Relaxed structures: Sc2Zn2O5

In Sc2Zn2O5, one Sc atom in 8 (5-fold site) was replaced by Y, Hf or Pb. All runs used one cell of 36 atoms, in which the atoms and the lattice relaxed.

Sc2Zn2O5 (R3m), relaxed in vdW-DF3-opt1 (Quantum ESPRESSO):
{"group": "R3m", "cell": {"a": 3.334, "c": 34.104}, "sites": [["O", "3a", 0, 0, 0.0572], ["O", "3a", 0, 0, 0.5234], ["O", "3a", 0, 0, 0.6481], ["O", "3a", 0, 0, 0.7815], ["O", "3a", 0, 0, 0.9189], ["Sc", "3a", 0, 0, 0.4196], ["Sc", "3a", 0, 0, 0.5859], ["Zn", "3a", 0, 0, 0.8389], ["Zn", "3a", 0, 0, 0.9999]]}

Sc2Zn2O5 (R3m), relaxed in HSE06 (our DFT code):
{"group": "R3m", "cell": {"a": 3.343, "c": 34.125}, "sites": [["O", "3a", 0, 0, 0.0572], ["O", "3a", 0, 0, 0.5234], ["O", "3a", 0, 0, 0.648], ["O", "3a", 0, 0, 0.7815], ["O", "3a", 0, 0, 0.9189], ["Sc", "3a", 0, 0, 0.4197], ["Sc", "3a", 0, 0, 0.5859], ["Zn", "3a", 0, 0, 0.8391], ["Zn", "3a", 0, 0, 0.9997]]}

Y substituting for Sc (5-fold site) in Sc2Zn2O5 (R3m), 1 in 8, relaxed in r2SCAN (our DFT code):
{"group": "R3m", "cell": {"a": 6.744, "c": 34.161}, "sites": [["O", "3a", 0, 0, 0.081], ["O", "3a", 0, 0, 0.2188], ["O", "3a", 0, 0, 0.3484], ["O", "3a", 0, 0, 0.4803], ["O", "3a", 0, 0, 0.9431], ["O", "9b", 0.167, 0.3339, 0.6849], ["O", "9b", 0.1675, 0.335, 0.8105], ["O", "9b", 0.1681, 0.3363, 0.2756], ["O", "9b", 0.1684, 0.3368, 0.552], ["O", "9b", 0.1753, 0.3506, 0.4148], ["Sc", "3a", 0, 0, 0.5794], ["Sc", "9b", 0.0006, 0.5003, 0.5804], ["Sc", "9b", 0.1673, 0.3346, 0.7475], ["Y", "3a", 0, 0, 0.414], ["Zn", "3a", 0, 0, 0.0002], ["Zn", "3a", 0, 0, 0.1615], ["Zn", "9b", 0.1687, 0.3374, 0.3326], ["Zn", "9b", 0.1687, 0.3374, 0.4949]]}

Y substituting for Sc (5-fold site) in Sc2Zn2O5 (R3m), 1 in 8, relaxed in PBEsol (our DFT code):
{"group": "R3m", "cell": {"a": 6.721, "c": 34.071}, "sites": [["O", "3a", 0, 0, 0.4429], ["O", "3a", 0, 0, 0.581], ["O", "3a", 0, 0, 0.719], ["O", "3a", 0, 0, 0.8484], ["O", "3a", 0, 0, 0.9802], ["O", "9b", 0.1669, 0.3339, 0.1849], ["O", "9b", 0.1675, 0.335, 0.3104], ["O", "9b", 0.1681, 0.3362, 0.7754], ["O", "9b", 0.1684, 0.3368, 0.0522], ["O", "9b", 0.1753, 0.3505, 0.9148], ["Sc", "3a", 0, 0, 0.0795], ["Sc", "9b", 0.0006, 0.5003, 0.0805], ["Sc", "9b", 0.1674, 0.3347, 0.2474], ["Y", "3a", 0, 0, 0.914], ["Zn", "3a", 0, 0, 0.5001], ["Zn", "3a", 0, 0, 0.6616], ["Zn", "9b", 0.1687, 0.3373, 0.8325], ["Zn", "9b", 0.1687, 0.3374, 0.9951]]}

Y substituting for Sc (5-fold site) in Sc2Zn2O5 (R3m), 1 in 8, relaxed in HSE06 (our DFT code):
{"group": "R3m", "cell": {"a": 6.744, "c": 34.236}, "sites": [["O", "3a", 0, 0, 0.4429], ["O", "3a", 0, 0, 0.581], ["O", "3a", 0, 0, 0.7189], ["O", "3a", 0, 0, 0.8487], ["O", "3a", 0, 0, 0.9799], ["O", "9b", 0.167, 0.334, 0.1851], ["O", "9b", 0.1674, 0.3349, 0.3103], ["O", "9b", 0.168, 0.3361, 0.7755], ["O", "9b", 0.1683, 0.3366, 0.0522], ["O", "9b", 0.1751, 0.3501, 0.9147], ["Sc", "3a", 0, 0, 0.0796], ["Sc", "9b", 0.0006, 0.5003, 0.0804], ["Sc", "9b", 0.1672, 0.3344, 0.2475], ["Y", "3a", 0, 0, 0.914], ["Zn", "3a", 0, 0, 0.5002], ["Zn", "3a", 0, 0, 0.6614], ["Zn", "9b", 0.1686, 0.3371, 0.8327], ["Zn", "9b", 0.1686, 0.3372, 0.9949]]}

Hf substituting for Sc (5-fold site) in Sc2Zn2O5 (R3m), 1 in 8, relaxed in r2SCAN (our DFT code):
{"group": "R3m", "cell": {"a": 6.71, "c": 34.102}, "sites": [["Hf", "3a", 0, 0, 0.914], ["O", "3a", 0, 0, 0.4427], ["O", "3a", 0, 0, 0.5812], ["O", "3a", 0, 0, 0.7184], ["O", "3a", 0, 0, 0.8523], ["O", "3a", 0, 0, 0.9762], ["O", "9b", 0.0003, 0.5001, 0.5812], ["O", "9b", 0.0006, 0.5003, 0.8515], ["O", "9b", 0.0007, 0.5003, 0.4428], ["O", "9b", 0.0007, 0.5004, 0.9771], ["O", "9b", 0.001, 0.5005, 0.7185], ["Sc", "3a", 0, 0, 0.0801], ["Sc", "9b", 0.1669, 0.3337, 0.4137], ["Sc", "9b", 0.1679, 0.3358, 0.2474], ["Zn", "3a", 0, 0, 0.5003], ["Zn", "3a", 0, 0, 0.6608], ["Zn", "9b", 0.1691, 0.3382, 0.9947], ["Zn", "9b", 0.1694, 0.3387, 0.8332]]}

Hf substituting for Sc (5-fold site) in Sc2Zn2O5 (R3m), 1 in 8, relaxed in PBEsol (our DFT code):
{"group": "R3m", "cell": {"a": 6.687, "c": 34.026}, "sites": [["Hf", "3a", 0, 0, 0.414], ["O", "3a", 0, 0, 0.0811], ["O", "3a", 0, 0, 0.2186], ["O", "3a", 0, 0, 0.3522], ["O", "3a", 0, 0, 0.4762], ["O", "3a", 0, 0, 0.9426], ["O", "9b", 0.0005, 0.5003, 0.3515], ["O", "9b", 0.0006, 0.5003, 0.477], ["O", "9b", 0.0006, 0.5003, 0.9426], ["O", "9b", 0.001, 0.5005, 0.2187], ["O", "9b", 0.1669, 0.3338, 0.4144], ["Sc", "3a", 0, 0, 0.5802], ["Sc", "9b", 0.1669, 0.3337, 0.9137], ["Sc", "9b", 0.168, 0.336, 0.7474], ["Zn", "3a", 0, 0, 0.0002], ["Zn", "3a", 0, 0, 0.161], ["Zn", "9b", 0.1691, 0.3383, 0.4948], ["Zn", "9b", 0.1694, 0.3388, 0.3331]]}

Hf substituting for Sc (5-fold site) in Sc2Zn2O5 (R3m), 1 in 8, relaxed in vdW-DF3-opt1 (Quantum ESPRESSO):
{"group": "R3m", "cell": {"a": 6.698, "c": 34.128}, "sites": [["Hf", "3a", 0, 0, 0.086], ["O", "3a", 0, 0, 0.0239], ["O", "3a", 0, 0, 0.1477], ["O", "3a", 0, 0, 0.2813], ["O", "3a", 0, 0, 0.4187], ["O", "3a", 0, 0, 0.5575], ["O", "9b", 0.0007, 0.5003, 0.4188], ["O", "9b", 0.1669, 0.3337, 0.4817], ["O", "9b", 0.1669, 0.3339, 0.3564], ["O", "9b", 0.167, 0.334, 0.8908], ["O", "9b", 0.1672, 0.3344, 0.6146], ["Sc", "3a", 0, 0, 0.9198], ["Sc", "9b", 0.0004, 0.5002, 0.9196], ["Sc", "9b", 0.0025, 0.5013, 0.0859], ["Zn", "3a", 0, 0, 0.339], ["Zn", "3a", 0, 0, 0.4999], ["Zn", "9b", 0.0048, 0.5024, 0.3385], ["Zn", "9b", 0.0054, 0.5027, 0.5003]]}

Pb substituting for Sc (5-fold site) in Sc2Zn2O5 (R3m), 1 in 8, spin-polarized, relaxed in r2SCAN (our DFT code):
{"group": "R3m", "cell": {"a": 6.764, "c": 34.119}, "sites": [["O", "3a", 0, 0, 0.4432], ["O", "3a", 0, 0, 0.5802], ["O", "3a", 0, 0, 0.7195], ["O", "3a", 0, 0, 0.8446], ["O", "3a", 0, 0, 0.9795], ["O", "9b", 0.001, 0.5005, 0.8519], ["O", "9b", 0.1687, 0.3373, 0.0516], ["O", "9b", 0.1692, 0.3384, 0.3114], ["O", "9b", 0.1694, 0.3388, 0.7752], ["O", "9b", 0.1791, 0.3581, 0.9176], ["Pb", "3a", 0, 0, 0.9109], ["Sc", "3a", 0, 0, 0.0787], ["Sc", "9b", 0.0012, 0.5006, 0.08], ["Sc", "9b", 0.1685, 0.337, 0.2485], ["Zn", "3a", 0, 0, 0.5006], ["Zn", "3a", 0, 0, 0.6622], ["Zn", "9b", 0.1687, 0.3374, 0.9942], ["Zn", "9b", 0.1728, 0.3455, 0.8319]]}

Pb substituting for Sc (5-fold site) in Sc2Zn2O5 (R3m), 1 in 8, spin-polarized, relaxed in PBEsol (our DFT code) (doubtful):
{"group": "R3m", "cell": {"a": 6.744, "c": 34.031}, "sites": [["O", "3a", 0, 0, 0.0199], ["O", "3a", 0, 0, 0.1541], ["O", "3a", 0, 0, 0.2804], ["O", "3a", 0, 0, 0.4196], ["O", "3a", 0, 0, 0.5572], ["O", "9b", 0, 0.5, 0.1483], ["O", "9b", 0.0037, 0.5019, 0.2813], ["O", "9b", 0.004, 0.502, 0.0223], ["O", "9b", 0.0045, 0.5022, 0.5582], ["O", "9b", 0.0254, 0.5127, 0.4168], ["Pb", "3a", 0, 0, 0.0879], ["Sc", "3a", 0, 0, 0.921], ["Sc", "9b", 0.004, 0.502, 0.0853], ["Sc", "9b", 0.1671, 0.3343, 0.2531], ["Zn", "3a", 0, 0, 0.3379], ["Zn", "3a", 0, 0, 0.4998], ["Zn", "9b", 0.0057, 0.5028, 0.3387], ["Zn", "9b", 0.0105, 0.5053, 0.5013]]}

Pb substituting for Sc (5-fold site) in Sc2Zn2O5 (R3m), 1 in 8, spin-polarized, relaxed in HSE06 (our DFT code):
{"group": "R3m", "cell": {"a": 6.766, "c": 34.19}, "sites": [["O", "3a", 0, 0, 0.443], ["O", "3a", 0, 0, 0.5805], ["O", "3a", 0, 0, 0.7196], ["O", "3a", 0, 0, 0.8448], ["O", "3a", 0, 0, 0.9791], ["O", "9b", 0.0007, 0.5004, 0.852], ["O", "9b", 0.1685, 0.3369, 0.0518], ["O", "9b", 0.1689, 0.3378, 0.3112], ["O", "9b", 0.1692, 0.3385, 0.7751], ["O", "9b", 0.179, 0.358, 0.9173], ["Pb", "3a", 0, 0, 0.911], ["Sc", "3a", 0, 0, 0.0788], ["Sc", "9b", 0.0012, 0.5006, 0.08], ["Sc", "9b", 0.1684, 0.3368, 0.2485], ["Zn", "3a", 0, 0, 0.5005], ["Zn", "3a", 0, 0, 0.6621], ["Zn", "9b", 0.1686, 0.3371, 0.9942], ["Zn", "9b", 0.1725, 0.3451, 0.832]]}
